Relaxed structures: CrWCN

The amount of V in CrWCN was varied, by putting it in place of one Cr atom in cells of 32 and 16 atoms. In each cell the atoms and the lattice relaxed.

CrWCN (Pmm2), relaxed in PBEsol (VASP):
{"group": "Pmm2", "cell": {"a": 2.724, "b": 2.788, "c": 4.799}, "sites": [["C", "1a", 0, 0, 0.1562], ["Cr", "1d", 0.5, 0.5, 0.0046], ["N", "1b", 0, 0.5, 0.6751], ["W", "1c", 0.5, 0, 0.4975]]}

V substituting for Cr in CrWCN (Pmm2), 12.5% V, relaxed in r2SCAN (VASP):
{"group": "Fmm2", "cell": {"a": 10.958, "b": 11.247, "c": 9.677}, "sites": [["C", "16e", 0.125, 0.1251, 0.3285], ["C", "16e", 0.1257, 0.1257, 0.8296], ["Cr", "4a", 0, 0, 0.2527], ["Cr", "8b", 0.25, 0.25, 0.2527], ["Cr", "8c", 0, 0.249, 0.2527], ["Cr", "8d", 0.2497, 0, 0.2529], ["N", "8d", 0.1251, 0, 0.0865], ["N", "8d", 0.1252, 0, 0.5861], ["N", "16e", 0.1253, 0.2497, 0.5866], ["V", "4a", 0, 0, 0.7523], ["W", "8c", 0, 0.1253, 0.9989], ["W", "8c", 0, 0.1253, 0.4979], ["W", "16e", 0.2499, 0.1254, 0.4985]]}

V substituting for Cr in CrWCN (Pmm2), 12.5% V, relaxed in PBEsol (VASP):
{"group": "Fmm2", "cell": {"a": 10.903, "b": 11.175, "c": 9.615}, "sites": [["C", "16e", 0.125, 0.125, 0.328], ["C", "16e", 0.1258, 0.1258, 0.8289], ["Cr", "4a", 0, 0, 0.2519], ["Cr", "8b", 0.25, 0.25, 0.2521], ["Cr", "8c", 0, 0.2491, 0.252], ["Cr", "8d", 0.2498, 0, 0.2521], ["N", "8d", 0.1251, 0, 0.0874], ["N", "8d", 0.1252, 0, 0.5869], ["N", "16e", 0.1253, 0.2498, 0.5877], ["V", "4a", 0, 0, 0.7515], ["W", "8c", 0, 0.1253, 0.4982], ["W", "8c", 0, 0.1253, 0.9992], ["W", "16e", 0.2499, 0.1254, 0.4989]]}

V substituting for Cr in CrWCN (Pmm2), 25% V, relaxed in r2SCAN (VASP):
{"group": "Fmm2", "cell": {"a": 5.634, "b": 10.962, "c": 9.693}, "sites": [["C", "16e", 0.2489, 0.1258, 0.7956], ["Cr", "4a", 0, 0, 0.8726], ["Cr", "8c", 0, 0.2499, 0.3723], ["N", "8c", 0, 0.1251, 0.0383], ["N", "8c", 0, 0.1257, 0.5389], ["V", "4a", 0, 0, 0.3734], ["W", "8b", 0.25, 0.25, 0.1264], ["W", "8d", 0.2493, 0, 0.1265]]}

V substituting for Cr in CrWCN (Pmm2), 25% V, relaxed in PBEsol (VASP):
{"group": "Fmm2", "cell": {"a": 5.599, "b": 10.912, "c": 9.627}, "sites": [["C", "16e", 0.2485, 0.1259, 0.7962], ["Cr", "4a", 0, 0, 0.8733], ["Cr", "8c", 0, 0.2498, 0.373], ["N", "8c", 0, 0.1251, 0.0373], ["N", "8c", 0, 0.1257, 0.5381], ["V", "4a", 0, 0, 0.374], ["W", "8b", 0.25, 0.25, 0.1259], ["W", "8d", 0.2493, 0, 0.1262]]}
